Relaxed structures: Ta2WMoAl12

One point defect at a time was put into Ta2WMoAl12: Al vacancy (site 2 of 6); Al vacancy (site 6 of 6); O interstitial. The perfect cell has 32 atoms. Its lattice was held, and the atoms relaxed.

A neutral Al vacancy (site 2 of 6) in Ta2WMoAl12 (Pmmm), 32-atom cell, relaxed in PBEsol (VASP):
{"group": "Fmmm", "cell": {"a": 7.63, "b": 15.25, "c": 16.754}, "sites": [["Al", "4b", 0, 0, 0.5], ["Al", "8h", 0, 0.2486, 0], ["Al", "16j", 0.25, 0.25, 0.1256], ["Al", "16k", 0.25, 0.1246, 0.25], ["Al", "16m", 0, 0.1224, 0.1221], ["Al", "16m", 0, 0.1244, 0.3741], ["Al", "16n", 0.2456, 0, 0.1223], ["Mo", "8c", 0, 0.25, 0.25], ["Ta", "16o", 0.2469, 0.126, 0.5], ["W", "8i", 0, 0, 0.2495]]}

A neutral Al vacancy (site 6 of 6) in Ta2WMoAl12 (Pmmm), 32-atom cell, relaxed in PBEsol (VASP):
{"group": "Fmm2", "cell": {"a": 7.63, "b": 15.25, "c": 16.754}, "sites": [["Al", "4a", 0, 0, 0.1242], ["Al", "4a", 0, 0, 0.3762], ["Al", "4a", 0, 0, 0.6252], ["Al", "8b", 0.25, 0.25, 0.2514], ["Al", "8c", 0, 0.1184, 0.9954], ["Al", "8c", 0, 0.1262, 0.4981], ["Al", "8c", 0, 0.248, 0.3757], ["Al", "8c", 0, 0.2489, 0.1236], ["Al", "8d", 0.2415, 0, 0.7533], ["Al", "16e", 0.2369, 0.1182, 0.8758], ["Al", "16e", 0.2491, 0.1248, 0.6243], ["Mo", "8d", 0.2376, 0, 0.5032], ["Ta", "8c", 0, 0.1236, 0.25], ["Ta", "8c", 0, 0.1282, 0.7478], ["W", "8b", 0.25, 0.25, 0.0001]]}

A neutral O interstitial in Ta2WMoAl12 (Pmmm), 32-atom cell, relaxed in PBEsol (VASP):
{"group": "Fmm2", "cell": {"a": 7.63, "b": 15.25, "c": 16.754}, "sites": [["Al", "4a", 0, 0, 0.0035], ["Al", "4a", 0, 0, 0.503], ["Al", "8b", 0.25, 0.25, 0.1274], ["Al", "8b", 0.25, 0.25, 0.3735], ["Al", "8c", 0, 0.1247, 0.1253], ["Al", "8c", 0, 0.1259, 0.6273], ["Al", "8c", 0, 0.1274, 0.8738], ["Al", "8c", 0, 0.1282, 0.3774], ["Al", "8c", 0, 0.2493, 0.0016], ["Al", "8d", 0.2386, 0, 0.8777], ["Al", "8d", 0.249, 0, 0.6255], ["Al", "16e", 0.2445, 0.1257, 0.7495], ["Mo", "4a", 0, 0, 0.2356], ["Mo", "4a", 0, 0, 0.7519], ["O", "4a", 0, 0, 0.3612], ["Ta", "16e", 0.2492, 0.1261, 0.5001], ["W", "8c", 0, 0.2447, 0.2511]]}
